Computed properties of In5AlN4Sb2 (Pmm2)

This crystal was built from In5AlP4Sb2 (Pmm2; itself made from InP by substitution) by replacing P by N.

Method
r2SCAN: meta-GGA DFT (VASP), gave the structure
PBEsol: plane-wave DFT (VASP), relaxed for itself
PET-OMat-S: machine-learned potential, relaxed for itself

Computing times, on virtual CPUs of a shared Intel Xeon server
Method | k-points | One run
r2SCAN (VASP) | 8×3×6 | 2.9 min on 4 CPUs
PBEsol (VASP) | 8×3×6 | 3.2 min on 2 CPUs
MVS (VASP) | 8×3×6 | 18 min on 2 CPUs
HSE06 (VASP) | 5×2×3 | 16 min on 16 CPUs
PET-OMat-S | n/a | under 1 s on 1 CPU
One run is the wall time to compute the 12-atom cell from scratch, at fixed geometry with those k-points, plus any analysis of its bands, orbitals and charges, which differs between methods.

A machine-learned potential finds that this structure, once disturbed, distorts and gains at least 15 meV per atom. The density of states is a broadened average over interpolated bands, and can be 20% or more from the value at the Fermi level itself.

Structure
The crystal is orthorhombic (Pmm2). Its primitive cell in POSCAR format:
In5AlN4Sb2
1.0
3.4003 0 0
0 12.3139 0
0 0 5.6099
Al N In Sb
1 4 5 2
Direct
0.5 0 0.606
0 0 0.743
0 0.3648 0.7625
0.5 0.5 0.2621
0 0.6352 0.7625
0 0.8132 0.8598
0 0.1868 0.8598
0.5 0.3697 0.5221
0 0.5 0.0193
0.5 0.6303 0.5221
0.5 0.8322 0.2905
0.5 0.1678 0.2905

Properties
Formation energy (eV/atom): r2SCAN gives −0.021, PBEsol gives 0.046, PET-OMat-S gives 0.085
Volume per atom (Å³): r2SCAN gives 19.57, PBEsol gives 19.33, PET-OMat-S gives 20.13
Density of states within 0.4 eV of E_F (states/eV per atom): r2SCAN gives 0.19, PBEsol gives 0.20

It has no band gap in r2SCAN.

Stability
At 0 K, PET-OMat-S finds it unstable, with imaginary vibration at the zone centre (down to 165i cm⁻¹).